Relaxed structures: K6Fe2O5

One point defect at a time was put into K6Fe2O5: O vacancy (site 3 of 3); K vacancy (4-fold site). The perfect cell has 26 atoms. Its lattice was held, and the atoms relaxed.

K6Fe2O5 (Cm), spin-polarized, relaxed in HSE06:
{"group": "Cm", "cell": {"a": 6.872, "b": 11.474, "c": 6.692, "beta": 92.71}, "sites": [["Fe", "2a", 0.0623, 0.5, 0.8536], ["Fe", "2a", 0.1651, 0, 0.4865], ["K", "2a", 0.019, 0, 0.9819], ["K", "2a", 0.2329, 0.5, 0.3317], ["K", "4b", 0.3702, 0.2126, 0.1544], ["K", "4b", 0.3717, 0.2411, 0.6604], ["O", "2a", 0.3097, 0, 0.7324], ["O", "4b", 0.0718, 0.1388, 0.3799], ["O", "4b", 0.1767, 0.3608, 0.9301]]}

A neutral O vacancy (site 3 of 3) in K6Fe2O5 (Cm), 26-atom cell, spin-polarized, relaxed in PBEsol (doubtful):
25
Lattice="-6.8342 0 0.0256 2.9199 -5.6106 6.5524 2.9199 5.6106 6.5524" pbc="T T T"
K -1.998 0.058 2.193
O 0.362 -1.538 2.42
O 0.336 1.578 2.505
Fe 0.922 0.001 3.206
K -4.493 -2.77 4.303
K -0.924 -2.636 4.419
K -4.656 2.67 4.393
K -1.151 2.876 4.351
O 1.685 -0.083 4.88
Fe -3.435 -0.012 5.572
O -2.738 1.593 6.048
O 0.747 -4.053 6.067
O -2.653 -1.565 6.103
O 0.718 4.013 6.086
K -0.422 0.138 6.462
K -3.906 5.482 6.49
K -1.624 -3.525 7.377
K 2.001 -2.297 7.516
K -1.481 3.321 7.509
K 1.954 2.293 7.607
K -2.548 0.063 8.81
O -0.257 1.415 8.867
Fe 0.567 0.348 10
O 1.124 -0.176 11.61
Fe 2.906 -0.016 12.09
